Ca4MgZn3 (I4/mmm)

This crystal was built from Sr4MgZn3 (P4/mmm) by rearranging the Mg and Zn atoms into a pattern of space group I4/mmm, then replacing Sr by Ca.

We optimised the atoms and lattice with plane-wave r2SCAN in VASP, keeping the symmetry. For comparison we relaxed it with PBEsol (VASP) and the machine-learned potential MACE-MPA-0.

Computing times, on virtual CPUs of a shared Intel Xeon server
Method | k-points | One run
r2SCAN (VASP) | 4×4×4 | not given
r2SCAN (GPAW) | 4×4×4 | 88 min on 8 CPUs
PBEsol (VASP) | 4×4×4 | not given
MS-B86bl (VASP) | 4×4×4 | not given
MACE-MPA-0 | n/a | under 1 s on 1 CPU
One run is the wall time to compute the 16-atom cell from scratch, at fixed geometry with those k-points, plus any analysis of its bands, orbitals and charges, which differs between methods.

The density of states is a broadened average over interpolated bands, and can be 20% or more from the value at the Fermi level itself.

Method | Formation energy (eV/atom) | Volume per atom (Å³) | Bulk modulus (GPa) | Density of states within 0.4 eV of E_F (states/eV per atom)
r2SCAN | −0.171 | 25.89 | n/a | 0.70
PBEsol | −0.160 | 24.98 | n/a | 0.74
MACE-MPA-0 | −0.193 | 26.46 | 27 | n/a

It has no band gap in r2SCAN, and the states at the Fermi level are mainly Ca d and Zn p.

At 0 K, MACE-MPA-0 finds no imaginary vibration in a supercell of 64 atoms.

data_Ca4MgZn3
_symmetry_space_group_name_H-M 'I4/mmm'
_symmetry_Int_Tables_number 139
_cell_length_a 7.444
_cell_length_b 7.444
_cell_length_c 14.951
_cell_angle_alpha 90
_cell_angle_beta 90
_cell_angle_gamma 90
loop_
_atom_site_label
_atom_site_fract_x
_atom_site_fract_y
_atom_site_fract_z
Mg1 0 0 0.1152
Zn1 0 0 0.3653
Zn2 0 0.5 0.1239
Ca1 0.2657 0.2657 0
Ca2 0.25 0.25 0.25